Computed properties of TaNbC (Pmc21)

This crystal was modelled from Nb2C (Pnma) by replacing 50% of the Nb by Ta in an ordered pattern.

How was it computed?
The geometry is from r2SCAN (our DFT code, 500 eV cutoff) under symmetry constraints. Values from the hybrid HSE06 (our DFT code) and PBEsol (our DFT code) follow a separate relaxation.

Computing times, on virtual CPUs of a shared AMD EPYC server
Method | k-points | One run
r2SCAN (our DFT code) | 3×11×7 | 1.7 min on 1 CPU
PBEsol (our DFT code) | 3×11×7 | 73 s on 1 CPU
LAK (VASP) | 3×11×7 | not given
HSE06 (our DFT code) | 3×10×7 | 3.7 min on 6 CPUs
One run is the wall time to compute the 12-atom cell from scratch, at fixed geometry with those k-points, plus any analysis of its bands, orbitals and charges, which differs between methods.

The formation energy's elemental references include diamond-cubic C. HSE06 tends to make a metal's bands too wide and its moments too large, so a GGA is often nearer to measurement. The density of states is a broadened average over interpolated bands, and can be 20% or more from the value at the Fermi level itself.

What does the calculation predict?
Property | r2SCAN | HSE06 | PBEsol
Formation energy (eV/atom) | −0.679 | −0.735 | −0.619
Volume per atom (Å³) | 13.92 | 13.77 | 13.68
Bulk modulus (GPa) | 256 | 267 | 258
Density of states within 0.4 eV of E_F (states/eV per atom) | 0.28 | 0.19 | 0.35
Shear modulus (GPa) | 144 | 156 | 142
Debye temperature from elasticity (K) | 490 | 509 | 485

It has no band gap in r2SCAN, and the states at the Fermi level are mainly Nb d and Ta d. It has none in HSE06 either.

What is known of its stability?
At 0 K, PBEsol finds no imaginary vibration at the zone centre.

Where are the atoms?
The crystal is orthorhombic (Pmc21). Its primitive cell in fractional coordinates:
a, b, c = 10.943, 3.082, 4.954 Å; α, β, γ = 90°, 90°, 90°
C 0.3766 0.25 0.4928
C 0.6239 0.75 0.5119
C 0.1239 0.75 0.9881
C 0.8766 0.25 0.0072
Ta 0.0455 0.25 0.2432
Ta 0.5455 0.25 0.2568
Ta 0.2039 0.25 0.7331
Ta 0.7039 0.25 0.7669
Nb 0.9539 0.75 0.7471
Nb 0.4539 0.75 0.7529
Nb 0.7962 0.75 0.263
Nb 0.2962 0.75 0.237